Relaxed structures: LiLuRhSb

In LiLuRhSb, a fraction x of the Li atoms was replaced by Na. Every composition used one cell of 12 atoms with 3 of these sites, and the atoms and the lattice relaxed.

LiLuRhSb (Imm2), relaxed in r2SCAN:
{"group": "Imm2", "cell": {"a": 4.618, "b": 4.62, "c": 6.53}, "sites": [["Li", "2a", 0, 0, 0.0001], ["Lu", "2b", 0, 0.5, 0.2499], ["Rh", "2a", 0, 0, 0.5], ["Sb", "2b", 0, 0.5, 0.75]]}

LiLuRhSb (Imm2), relaxed in PBEsol:
{"group": "Imm2", "cell": {"a": 4.584, "b": 4.586, "c": 6.482}, "sites": [["Li", "2a", 0, 0, 0.0001], ["Lu", "2b", 0, 0.5, 0.2499], ["Rh", "2a", 0, 0, 0.5], ["Sb", "2b", 0, 0.5, 0.75]]}

LiLuRhSb (started in Imm2), relaxed in PBE0+SOC:
{"group": "F-43m", "cell": {"a": 6.522}, "sites": [["Li", "4a", 0, 0, 0], ["Lu", "4c", 0.25, 0.25, 0.25], ["Rh", "4b", 0, 0, 0.5], ["Sb", "4d", 0.25, 0.25, 0.75]]}

NaLi2Lu3Rh3Sb3 (Imm2), relaxed in PBEsol:
{"group": "Imm2", "cell": {"a": 4.627, "b": 13.875, "c": 6.557}, "sites": [["Li", "4d", 0, 0.3327, 0.9999], ["Lu", "2b", 0, 0.5, 0.245], ["Lu", "4d", 0, 0.1685, 0.2524], ["Na", "2a", 0, 0, 0.9999], ["Rh", "2a", 0, 0, 0.5006], ["Rh", "4d", 0, 0.3327, 0.4995], ["Sb", "2b", 0, 0.5, 0.7587], ["Sb", "4d", 0, 0.1695, 0.7461]]}

NaLi2Lu3Rh3Sb3 (Imm2), relaxed in PBE0+SOC:
{"group": "Imm2", "cell": {"a": 4.653, "b": 13.961, "c": 6.598}, "sites": [["Li", "4d", 0, 0.3327, 0.9999], ["Lu", "2b", 0, 0.5, 0.245], ["Lu", "4d", 0, 0.1685, 0.2523], ["Na", "2a", 0, 0, 0.0001], ["Rh", "2a", 0, 0, 0.5007], ["Rh", "4d", 0, 0.3325, 0.4994], ["Sb", "2b", 0, 0.5, 0.7585], ["Sb", "4d", 0, 0.1693, 0.7463]]}

Na2LiLu3Rh3Sb3 (Imm2), relaxed in PBEsol:
{"group": "Imm2", "cell": {"a": 4.671, "b": 14.009, "c": 6.62}, "sites": [["Li", "2b", 0, 0.5, 0.9997], ["Lu", "2a", 0, 0, 0.2552], ["Lu", "4d", 0, 0.3358, 0.2471], ["Na", "4d", 0, 0.1666, 0], ["Rh", "2b", 0, 0.5, 0.4991], ["Rh", "4d", 0, 0.1656, 0.5001], ["Sb", "2a", 0, 0, 0.7418], ["Sb", "4d", 0, 0.3368, 0.7549]]}

NaLuRhSb (Imm2), relaxed in r2SCAN:
{"group": "Imm2", "cell": {"a": 4.747, "b": 4.75, "c": 6.712}, "sites": [["Lu", "2b", 0, 0.5, 0.2499], ["Na", "2a", 0, 0, 0.9999], ["Rh", "2a", 0, 0, 0.5001], ["Sb", "2b", 0, 0.5, 0.75]]}

NaLuRhSb (Imm2), relaxed in PBEsol:
{"group": "Imm2", "cell": {"a": 4.717, "b": 4.721, "c": 6.669}, "sites": [["Lu", "2b", 0, 0.5, 0.2499], ["Na", "2a", 0, 0, 0.9999], ["Rh", "2a", 0, 0, 0.5001], ["Sb", "2b", 0, 0.5, 0.75]]}

NaLuRhSb (Imm2), relaxed in PBE0+SOC:
{"group": "Imm2", "cell": {"a": 4.744, "b": 4.745, "c": 6.709}, "sites": [["Lu", "2b", 0, 0.5, 0.25], ["Na", "2a", 0, 0, 0], ["Rh", "2a", 0, 0, 0.5], ["Sb", "2b", 0, 0.5, 0.75]]}
